Relaxed structures: Mn2ZnAl

Films of Mn2ZnAl with (110) faces were cut to different thicknesses. Each has the bulk's composition, and bare surfaces. The in-plane lattice was held at the bulk's, and all atoms relaxed.

The (110) surface of Mn2ZnAl (P4/mmm), 5.8 Å film, spin-polarized, relaxed in PBEsol (VASP):
12
Lattice="6.9716 0 0 0 3.8247 0 0 0 16.8353" pbc="T T F"
Al 3.486 0 6.398
Zn 0 0 6.535
Mn 1.759 1.912 6.565
Mn 5.213 1.912 6.565
Mn 1.789 0 8.418
Mn 5.182 0 8.418
Zn 0 1.912 8.418
Al 3.486 1.912 8.418
Zn 0 0 10.3
Mn 1.759 1.912 10.271
Mn 5.213 1.912 10.271
Al 3.486 0 10.438
